Relaxed structures: NbRh2Cu

In NbRh2Cu, every Rh atom was replaced by Co or Ir. Each began in the structure of NbRh2Cu, and the atoms and the lattice relaxed within its symmetry.

NbRh2Cu (P4/mmm), relaxed in OFR2 (VASP):
{"group": "P4/mmm", "cell": {"a": 3.956, "c": 3.545}, "sites": [["Cu", "1c", 0.5, 0.5, 0], ["Nb", "1a", 0, 0, 0], ["Rh", "2e", 0, 0.5, 0.5]]}

NbCo2Cu (P4/mmm), relaxed in r2SCAN (our DFT code):
{"group": "P4/mmm", "cell": {"a": 3.794, "c": 3.358}, "sites": [["Co", "2e", 0, 0.5, 0.5], ["Cu", "1c", 0.5, 0.5, 0], ["Nb", "1a", 0, 0, 0]]}

NbCo2Cu (P4/mmm), relaxed in OFR2 (VASP):
{"group": "P4/mmm", "cell": {"a": 3.775, "c": 3.352}, "sites": [["Co", "2e", 0, 0.5, 0.5], ["Cu", "1c", 0.5, 0.5, 0], ["Nb", "1a", 0, 0, 0]]}

NbCo2Cu (P4/mmm), relaxed in HSE06 (our DFT code) (doubtful: a missing or small moment may come from starting with too little spin, or none):
{"group": "P4/mmm", "cell": {"a": 3.813, "c": 3.296}, "sites": [["Co", "2e", 0, 0.5, 0.5], ["Cu", "1c", 0.5, 0.5, 0], ["Nb", "1a", 0, 0, 0]]}

NbCo2Cu (P4/mmm), relaxed in LDA (SIESTA):
{"group": "P4/mmm", "cell": {"a": 3.743, "c": 3.309}, "sites": [["Co", "2e", 0, 0.5, 0.5], ["Cu", "1c", 0.5, 0.5, 0], ["Nb", "1a", 0, 0, 0]]}

NbIr2Cu (P4/mmm), relaxed in PBEsol (our DFT code):
{"group": "P4/mmm", "cell": {"a": 3.952, "c": 3.625}, "sites": [["Cu", "1c", 0.5, 0.5, 0], ["Ir", "2e", 0, 0.5, 0.5], ["Nb", "1a", 0, 0, 0]]}

NbIr2Cu (P4/mmm), relaxed in OFR2 (VASP):
{"group": "P4/mmm", "cell": {"a": 3.965, "c": 3.618}, "sites": [["Cu", "1c", 0.5, 0.5, 0], ["Ir", "2e", 0, 0.5, 0.5], ["Nb", "1a", 0, 0, 0]]}

NbIr2Cu (P4/mmm), relaxed in HSE06 (our DFT code):
{"group": "P4/mmm", "cell": {"a": 3.997, "c": 3.567}, "sites": [["Cu", "1c", 0.5, 0.5, 0], ["Ir", "2e", 0, 0.5, 0.5], ["Nb", "1a", 0, 0, 0]]}

NbIr2Cu (P4/mmm), relaxed in LDA (SIESTA):
{"group": "P4/mmm", "cell": {"a": 3.926, "c": 3.605}, "sites": [["Cu", "1c", 0.5, 0.5, 0], ["Ir", "2e", 0, 0.5, 0.5], ["Nb", "1a", 0, 0, 0]]}

NbCo2Cu (P4/mmm), held on the lattice of NbRh2Cu, spin-polarized, relaxed in r2SCAN (our DFT code):
{"group": "P4/mmm", "cell": {"a": 3.98, "c": 3.543}, "sites": [["Co", "2e", 0, 0.5, 0.5], ["Cu", "1c", 0.5, 0.5, 0], ["Nb", "1a", 0, 0, 0]]}

NbCo2Cu (P4/mmm), held on the lattice of NbRh2Cu, spin-polarized, relaxed in PBEsol (our DFT code):
{"group": "P4/mmm", "cell": {"a": 3.946, "c": 3.547}, "sites": [["Co", "2e", 0, 0.5, 0.5], ["Cu", "1c", 0.5, 0.5, 0], ["Nb", "1a", 0, 0, 0]]}

NbCo2Cu (P4/mmm), held on the lattice of NbRh2Cu, spin-polarized, relaxed in OFR2 (VASP):
{"group": "P4/mmm", "cell": {"a": 3.956, "c": 3.545}, "sites": [["Co", "2e", 0, 0.5, 0.5], ["Cu", "1c", 0.5, 0.5, 0], ["Nb", "1a", 0, 0, 0]]}

NbCo2Cu (P4/mmm), held on the lattice of NbRh2Cu, spin-polarized, relaxed in HSE06 (our DFT code) (doubtful):
{"group": "P4/mmm", "cell": {"a": 3.991, "c": 3.496}, "sites": [["Co", "2e", 0, 0.5, 0.5], ["Cu", "1c", 0.5, 0.5, 0], ["Nb", "1a", 0, 0, 0]]}

NbCo2Cu (P4/mmm), held on the lattice of NbRh2Cu, spin-polarized, relaxed in LDA (SIESTA):
{"group": "P4/mmm", "cell": {"a": 3.913, "c": 3.542}, "sites": [["Co", "2e", 0, 0.5, 0.5], ["Cu", "1c", 0.5, 0.5, 0], ["Nb", "1a", 0, 0, 0]]}
